Computed properties of Ba2LaNa3O6 (P4/mmm)

Ba2LaNa3O6 was modelled from Ba2LuAg3O6 (P4/mmm; itself made from LuBa2Cu3O6 by substitution) by replacing Lu by La, then replacing Ag by Na.

PBEsol: plane-wave DFT (VASP), gave the structure
MACE-MPA-0: machine-learned potential, relaxed for itself

Computing times, on virtual CPUs of a shared server
Method | k-points | One run
PBEsol (VASP) | 7×7×3 | 2.3 min on 2 CPUs
MACE-MPA-0 | n/a | under 1 s on 1 CPU
One run is the wall time to compute the 12-atom cell from scratch, at fixed geometry with those k-points, plus any analysis of its bands, orbitals and charges, which differs between methods.

A machine-learned potential finds that this structure, once disturbed, distorts and gains at least 25 meV per atom. The density of states is a broadened average over interpolated bands, and can be 20% or more from the value at the Fermi level itself. The orbitals' densities at the program's own Fermi level add up to more than the PBEsol density of states. Two such values in three are over 10% too low, and some by half.

The crystal is tetragonal (P4/mmm). Its primitive cell in JSON:
{"lattice_angstrom": [[0.0, -2.8497, 2.8497], [0.0, 2.8497, 2.8497], [-13.1591, 0.0, 0.0]], "species": ["O", "O", "O", "O", "O", "O", "Na", "Na", "Na", "Ba", "Ba", "La"], "fractional": [[0.5, 0.0, 0.615], [0.0, 0.5, 0.615], [0.5, 0.0, 0.385], [0.0, 0.5, 0.385], [0.0, 0.0, 0.1644], [0.0, 0.0, 0.8356], [0.0, 0.0, 0.0], [0.0, 0.0, 0.3339], [0.0, 0.0, 0.6661], [0.5, 0.5, 0.2229], [0.5, 0.5, 0.7771], [0.5, 0.5, 0.5]]}

Formation energy (eV/atom): PBEsol gives −1.854, MACE-MPA-0 gives −1.965
Volume per atom (Å³): PBEsol gives 17.81, MACE-MPA-0 gives 18.11
Density of states within 0.4 eV of E_F (states/eV per atom): PBEsol gives 0.73

It has no band gap in PBEsol, and the states at the Fermi level are mainly O p.

At 0 K, MACE-MPA-0 finds it unstable, with imaginary vibration at the zone centre (down to 74i cm⁻¹).